Relaxed structures: Ag5Pb2O6

Biaxial strain was applied to Ag5Pb2O6 in the (11-20) plane. Positive strain is tensile. The atoms and the rest of the lattice relaxed, so that the only stress is the imposed one.

Ag5Pb2O6 (P-31m), -0.5% biaxial strain in the (11-20) plane, relaxed in PBE (VASP):
{"group": "C2/m", "cell": {"a": 6.094, "b": 10.437, "c": 6.47, "beta": 90.04}, "sites": [["Ag", "2d", 0, 0.5, 0.5], ["Ag", "4f", 0.25, 0.25, 0.5], ["Ag", "4i", 0.0027, 0, 0.2699], ["O", "4i", 0.1244, 0.5, 0.8067], ["O", "8j", 0.1883, 0.1873, 0.8068], ["Pb", "4g", 0, 0.3327, 0]]}

Ag5Pb2O6 (P-31m), -1% biaxial strain in the (11-20) plane, relaxed in PBE (VASP):
{"group": "C2/m", "cell": {"a": 6.134, "b": 10.385, "c": 6.437, "beta": 90.08}, "sites": [["Ag", "2d", 0, 0.5, 0.5], ["Ag", "4f", 0.25, 0.25, 0.5], ["Ag", "4i", 0.0055, 0, 0.2692], ["O", "4i", 0.125, 0.5, 0.807], ["O", "8j", 0.1887, 0.1864, 0.8072], ["Pb", "4g", 0, 0.3321, 0]]}

Ag5Pb2O6 (P-31m), -1.5% biaxial strain in the (11-20) plane, relaxed in PBE (VASP):
{"group": "C2/m", "cell": {"a": 6.174, "b": 10.332, "c": 6.405, "beta": 90.13}, "sites": [["Ag", "2d", 0, 0.5, 0.5], ["Ag", "4f", 0.25, 0.25, 0.5], ["Ag", "4i", 0.0084, 0, 0.2685], ["O", "4i", 0.1255, 0.5, 0.8073], ["O", "8j", 0.1889, 0.1855, 0.8076], ["Pb", "4g", 0, 0.3314, 0]]}

Ag5Pb2O6 (P-31m), -1.5% biaxial strain in the (11-20) plane, other dimensions held, relaxed in PBE (VASP):
{"group": "C2/m", "cell": {"a": 6.056, "b": 10.332, "c": 6.405, "beta": 90.0}, "sites": [["Ag", "2d", 0, 0.5, 0.5], ["Ag", "4f", 0.25, 0.25, 0.5], ["Ag", "4i", 0.0037, 0, 0.2726], ["O", "4i", 0.1263, 0.5, 0.8072], ["O", "8j", 0.1879, 0.1861, 0.8075], ["Pb", "4g", 0, 0.3325, 0]]}
